Relaxed structures: GaAl2BAs4

One point defect at a time was put into GaAl2BAs4: Al vacancy (site 1 of 2); As-on-Al antisite (site 2 of 2); Al-on-As antisite (next to 1 Al and 3 B). The perfect cell has 32 atoms. Its lattice was held, and the atoms relaxed.

GaAl2BAs4 (R3m), relaxed in SOGGA (VASP):
{"group": "R3m", "cell": {"a": 3.847, "c": 38.128}, "sites": [["Al", "3a", 0, 0, 0.5043], ["Al", "3a", 0, 0, 0.7498], ["As", "3a", 0, 0, 0.0594], ["As", "3a", 0, 0, 0.306], ["As", "3a", 0, 0, 0.569], ["As", "3a", 0, 0, 0.8138], ["B", "3a", 0, 0, 0.2519], ["Ga", "3a", 0, 0, 0.9958]]}

A neutral Al vacancy (site 1 of 2) in GaAl2BAs4 (R3m), 32-atom cell, spin-polarized, relaxed in r2SCAN (our DFT code):
{"group": "R3m", "cell": {"a": 7.742, "c": 38.122}, "sites": [["Al", "3a", 0, 0, 0.2493], ["Al", "9b", 0.1677, 0.3354, 0.5846], ["Al", "9b", 0.1684, 0.3368, 0.3357], ["As", "3a", 0, 0, 0.0698], ["As", "3a", 0, 0, 0.3134], ["As", "3a", 0, 0, 0.5609], ["As", "3a", 0, 0, 0.8057], ["As", "9b", 0.0008, 0.5004, 0.0675], ["As", "9b", 0.0013, 0.5006, 0.5597], ["As", "9b", 0.1667, 0.3333, 0.1391], ["As", "9b", 0.1804, 0.3607, 0.6485], ["B", "3a", 0, 0, 0.7516], ["B", "9b", 0.1685, 0.337, 0.0848], ["Ga", "3a", 0, 0, 0.497], ["Ga", "9b", 0.0006, 0.5003, 0.4961]]}

A neutral Al vacancy (site 1 of 2) in GaAl2BAs4 (R3m), 32-atom cell, spin-polarized, relaxed in PBEsol (VASP):
{"group": "R3m", "cell": {"a": 7.723, "c": 38.19}, "sites": [["Al", "3a", 0, 0, 0.2494], ["Al", "9b", 0.1683, 0.3366, 0.5857], ["Al", "9b", 0.1705, 0.341, 0.3355], ["As", "3a", 0, 0, 0.0679], ["As", "3a", 0, 0, 0.3135], ["As", "3a", 0, 0, 0.5616], ["As", "3a", 0, 0, 0.8051], ["As", "9b", 0.0002, 0.5001, 0.0675], ["As", "9b", 0.0023, 0.5011, 0.5595], ["As", "9b", 0.1668, 0.3336, 0.1385], ["As", "9b", 0.1887, 0.3774, 0.6497], ["B", "3a", 0, 0, 0.7511], ["B", "9b", 0.1668, 0.3336, 0.0842], ["Ga", "3a", 0, 0, 0.4974], ["Ga", "9b", 0.0005, 0.5003, 0.496]]}

A neutral Al vacancy (site 1 of 2) in GaAl2BAs4 (R3m), 32-atom cell, spin-polarized, relaxed in SOGGA (VASP):
{"group": "R3m", "cell": {"a": 7.693, "c": 38.128}, "sites": [["Al", "3a", 0, 0, 0.7495], ["Al", "9b", 0.1685, 0.3371, 0.0862], ["Al", "9b", 0.1715, 0.343, 0.8354], ["As", "3a", 0, 0, 0.0619], ["As", "3a", 0, 0, 0.3049], ["As", "3a", 0, 0, 0.5676], ["As", "3a", 0, 0, 0.8135], ["As", "9b", 0, 0.5, 0.5674], ["As", "9b", 0.0028, 0.5014, 0.0593], ["As", "9b", 0.167, 0.334, 0.6384], ["As", "9b", 0.1918, 0.3835, 0.1501], ["B", "3a", 0, 0, 0.2508], ["B", "9b", 0.0004, 0.5002, 0.2507], ["Ga", "3a", 0, 0, 0.9976], ["Ga", "9b", 0.0005, 0.5002, 0.9959]]}

A neutral As-on-Al antisite (site 2 of 2) in GaAl2BAs4 (R3m), 32-atom cell, spin-polarized, relaxed in r2SCAN (our DFT code):
{"group": "R3m", "cell": {"a": 7.742, "c": 38.122}, "sites": [["Al", "3a", 0, 0, 0.5041], ["Al", "9b", 0.0039, 0.502, 0.7502], ["Al", "9b", 0.1687, 0.3374, 0.8383], ["As", "3a", 0, 0, 0.0593], ["As", "3a", 0, 0, 0.3057], ["As", "3a", 0, 0, 0.5686], ["As", "3a", 0, 0, 0.7502], ["As", "3a", 0, 0, 0.8194], ["As", "9b", 0.0001, 0.5001, 0.814], ["As", "9b", 0.0131, 0.5065, 0.0583], ["As", "9b", 0.1668, 0.3335, 0.6391], ["As", "9b", 0.1678, 0.3357, 0.9023], ["B", "3a", 0, 0, 0.252], ["B", "9b", 0.0003, 0.5001, 0.2515], ["Ga", "3a", 0, 0, 0.9953], ["Ga", "9b", 0.0006, 0.5003, 0.9947]]}

A neutral As-on-Al antisite (site 2 of 2) in GaAl2BAs4 (R3m), 32-atom cell, spin-polarized, relaxed in PBEsol (VASP):
{"group": "R3m", "cell": {"a": 7.723, "c": 38.19}, "sites": [["Al", "3a", 0, 0, 0.5045], ["Al", "9b", 0.0045, 0.5022, 0.7504], ["Al", "9b", 0.1686, 0.3372, 0.8386], ["As", "3a", 0, 0, 0.0589], ["As", "3a", 0, 0, 0.3055], ["As", "3a", 0, 0, 0.5689], ["As", "3a", 0, 0, 0.7503], ["As", "3a", 0, 0, 0.8186], ["As", "9b", 0.0002, 0.5001, 0.814], ["As", "9b", 0.0135, 0.5068, 0.0582], ["As", "9b", 0.1667, 0.3334, 0.6389], ["As", "9b", 0.1676, 0.3352, 0.9027], ["B", "3a", 0, 0, 0.2518], ["B", "9b", 0.0002, 0.5001, 0.2514], ["Ga", "3a", 0, 0, 0.9951], ["Ga", "9b", 0.0005, 0.5003, 0.9947]]}

A neutral As-on-Al antisite (site 2 of 2) in GaAl2BAs4 (R3m), 32-atom cell, spin-polarized, relaxed in SOGGA (VASP):
{"group": "R3m", "cell": {"a": 7.693, "c": 38.128}, "sites": [["Al", "3a", 0, 0, 0.0047], ["Al", "9b", 0.005, 0.5025, 0.2505], ["Al", "9b", 0.1684, 0.3367, 0.3388], ["As", "3a", 0, 0, 0.0691], ["As", "3a", 0, 0, 0.2501], ["As", "3a", 0, 0, 0.318], ["As", "3a", 0, 0, 0.5587], ["As", "3a", 0, 0, 0.8054], ["As", "9b", 0, 0.5, 0.8055], ["As", "9b", 0.0002, 0.5001, 0.3141], ["As", "9b", 0.0138, 0.5069, 0.5581], ["As", "9b", 0.1674, 0.3348, 0.4028], ["B", "3a", 0, 0, 0.7516], ["B", "9b", 0.0002, 0.5001, 0.7513], ["Ga", "3a", 0, 0, 0.495], ["Ga", "9b", 0.0006, 0.5003, 0.4947]]}

A neutral Al-on-As antisite (next to 1 Al and 3 B) in GaAl2BAs4 (R3m), 32-atom cell, spin-polarized, relaxed in r2SCAN (our DFT code):
{"group": "R3m", "cell": {"a": 7.742, "c": 38.122}, "sites": [["Al", "3a", 0, 0, 0.0024], ["Al", "3a", 0, 0, 0.072], ["Al", "3a", 0, 0, 0.2495], ["Al", "9b", 0.0017, 0.5009, 0.0041], ["Al", "9b", 0.1671, 0.3341, 0.5832], ["As", "3a", 0, 0, 0.3134], ["As", "3a", 0, 0, 0.5608], ["As", "3a", 0, 0, 0.806], ["As", "9b", 0.0001, 0.5001, 0.5597], ["As", "9b", 0.0023, 0.5011, 0.3139], ["As", "9b", 0.0061, 0.5031, 0.0687], ["As", "9b", 0.1679, 0.3357, 0.1386], ["B", "3a", 0, 0, 0.752], ["B", "9b", 0.1715, 0.3431, 0.0847], ["Ga", "3a", 0, 0, 0.4976], ["Ga", "9b", 0.1668, 0.3336, 0.8292]]}

A neutral Al-on-As antisite (next to 1 Al and 3 B) in GaAl2BAs4 (R3m), 32-atom cell, spin-polarized, relaxed in PBEsol (VASP) (doubtful):
{"group": "R3m", "cell": {"a": 7.723, "c": 38.19}, "sites": [["Al", "3a", 0, 0, 0.0029], ["Al", "3a", 0, 0, 0.0741], ["Al", "3a", 0, 0, 0.2494], ["Al", "9b", 0.0031, 0.5016, 0.0049], ["Al", "9b", 0.1675, 0.3351, 0.5835], ["As", "3a", 0, 0, 0.3132], ["As", "3a", 0, 0, 0.5607], ["As", "3a", 0, 0, 0.8057], ["As", "9b", 0.0002, 0.5001, 0.5593], ["As", "9b", 0.0027, 0.5014, 0.3144], ["As", "9b", 0.0073, 0.5036, 0.0692], ["As", "9b", 0.1675, 0.3351, 0.1381], ["B", "3a", 0, 0, 0.7517], ["B", "9b", 0.1708, 0.3415, 0.0836], ["Ga", "3a", 0, 0, 0.4972], ["Ga", "9b", 0.1671, 0.3342, 0.8288]]}

A neutral Al-on-As antisite (next to 1 Al and 3 B) in GaAl2BAs4 (R3m), 32-atom cell, spin-polarized, relaxed in SOGGA (VASP):
{"group": "R3m", "cell": {"a": 7.693, "c": 38.128}, "sites": [["Al", "3a", 0, 0, 0.5041], ["Al", "3a", 0, 0, 0.5732], ["Al", "3a", 0, 0, 0.7495], ["Al", "9b", 0.0016, 0.5008, 0.5045], ["Al", "9b", 0.1676, 0.3352, 0.0835], ["As", "3a", 0, 0, 0.0608], ["As", "3a", 0, 0, 0.3054], ["As", "3a", 0, 0, 0.8133], ["As", "9b", 0.0001, 0.5001, 0.059], ["As", "9b", 0.0009, 0.5005, 0.814], ["As", "9b", 0.0063, 0.5031, 0.569], ["As", "9b", 0.1682, 0.3365, 0.638], ["B", "3a", 0, 0, 0.2515], ["B", "9b", 0.1725, 0.3449, 0.5843], ["Ga", "3a", 0, 0, 0.998], ["Ga", "9b", 0.1669, 0.3338, 0.3289]]}
